Relaxed structures: Hf3Al3C5

Biaxial strain was applied to Hf3Al3C5 in the (10-10) plane. Positive strain is tensile. Indices refer to the conventional cell of the ordered crystal (P63/mmc). The atoms and the rest of the lattice relaxed, so that the only stress is the imposed one.

Hf3Al3C5 (P63/mmc), -1% biaxial strain in the (10-10) plane, relaxed in r2SCAN (VASP):
{"group": "Cmcm", "cell": {"a": 3.281, "b": 5.768, "c": 27.076}, "sites": [["Al", "4c", 0, 0.0017, 0.75], ["Al", "8f", 0, 0.3334, 0.6766], ["C", "4c", 0, 0.3329, 0.75], ["C", "8f", 0, 0.001, 0.6511], ["C", "8f", 0, 0.3333, 0.5498], ["Hf", "4a", 0, 0, 0], ["Hf", "8f", 0, 0.3344, 0.0946]]}

Hf3Al3C5 (P63/mmc), -1% biaxial strain in the (10-10) plane, relaxed in PBE (VASP):
{"group": "Cmcm", "cell": {"a": 3.295, "b": 5.793, "c": 27.211}, "sites": [["Al", "4c", 0, 0.0015, 0.75], ["Al", "8f", 0, 0.3331, 0.6763], ["C", "4c", 0, 0.3326, 0.75], ["C", "8f", 0, 0.0008, 0.6507], ["C", "8f", 0, 0.3333, 0.5496], ["Hf", "4a", 0, 0, 0], ["Hf", "8f", 0, 0.3345, 0.0945]]}

Hf3Al3C5 (P63/mmc), +1% biaxial strain in the (10-10) plane, relaxed in r2SCAN (VASP):
{"group": "Cmcm", "cell": {"a": 3.347, "b": 5.714, "c": 27.623}, "sites": [["Al", "4c", 0, 0.0017, 0.25], ["Al", "8f", 0, 0.3332, 0.6763], ["C", "4c", 0, 0.3338, 0.75], ["C", "8f", 0, 0.0011, 0.1506], ["C", "8f", 0, 0.3333, 0.5496], ["Hf", "4a", 0, 0, 0], ["Hf", "8f", 0, 0.3324, 0.0941]]}

Hf3Al3C5 (P63/mmc), +1% biaxial strain in the (10-10) plane, relaxed in PBE (VASP):
{"group": "Cmcm", "cell": {"a": 3.362, "b": 5.737, "c": 27.761}, "sites": [["Al", "4c", 0, 0.0016, 0.25], ["Al", "8f", 0, 0.3334, 0.6759], ["C", "4c", 0, 0.3339, 0.75], ["C", "8f", 0, 0.0009, 0.1501], ["C", "8f", 0, 0.3334, 0.5494], ["Hf", "4a", 0, 0, 0], ["Hf", "8f", 0, 0.3323, 0.0939]]}

Hf3Al3C5 (P63/mmc), +2% biaxial strain in the (10-10) plane, relaxed in r2SCAN (VASP):
{"group": "Cmcm", "cell": {"a": 3.38, "b": 5.689, "c": 27.897}, "sites": [["Al", "4c", 0, 0.0037, 0.25], ["Al", "8f", 0, 0.3327, 0.6761], ["C", "4c", 0, 0.3339, 0.75], ["C", "8f", 0, 0.0024, 0.1503], ["C", "8f", 0, 0.3332, 0.5495], ["Hf", "4a", 0, 0, 0], ["Hf", "8f", 0, 0.3316, 0.0938]]}

Hf3Al3C5 (P63/mmc), +2% biaxial strain in the (10-10) plane, relaxed in PBE (VASP):
{"group": "Cmcm", "cell": {"a": 3.395, "b": 5.711, "c": 28.035}, "sites": [["Al", "4c", 0, 0.0036, 0.25], ["Al", "8f", 0, 0.333, 0.6757], ["C", "4c", 0, 0.334, 0.75], ["C", "8f", 0, 0.0021, 0.1498], ["C", "8f", 0, 0.3333, 0.5493], ["Hf", "4a", 0, 0, 0], ["Hf", "8f", 0, 0.3314, 0.0936]]}

Hf3Al3C5 (P63/mmc), +2% biaxial strain in the (10-10) plane, other dimensions held, relaxed in r2SCAN (VASP):
{"group": "Cmcm", "cell": {"a": 3.38, "b": 5.74, "c": 27.897}, "sites": [["Al", "4c", 0, 0.0028, 0.25], ["Al", "8f", 0, 0.3325, 0.676], ["C", "4c", 0, 0.3333, 0.75], ["C", "8f", 0, 0.002, 0.1502], ["C", "8f", 0, 0.3332, 0.5495], ["Hf", "4a", 0, 0, 0], ["Hf", "8f", 0, 0.3323, 0.0937]]}

Hf3Al3C5 (P63/mmc), +2% biaxial strain in the (10-10) plane, other dimensions held, relaxed in PBE (VASP):
{"group": "Cmcm", "cell": {"a": 3.395, "b": 5.765, "c": 28.035}, "sites": [["Al", "4c", 0, 0.0027, 0.25], ["Al", "8f", 0, 0.3327, 0.6756], ["C", "4c", 0, 0.3335, 0.75], ["C", "8f", 0, 0.0018, 0.1498], ["C", "8f", 0, 0.3332, 0.5493], ["Hf", "4a", 0, 0, 0], ["Hf", "8f", 0, 0.3321, 0.0935]]}
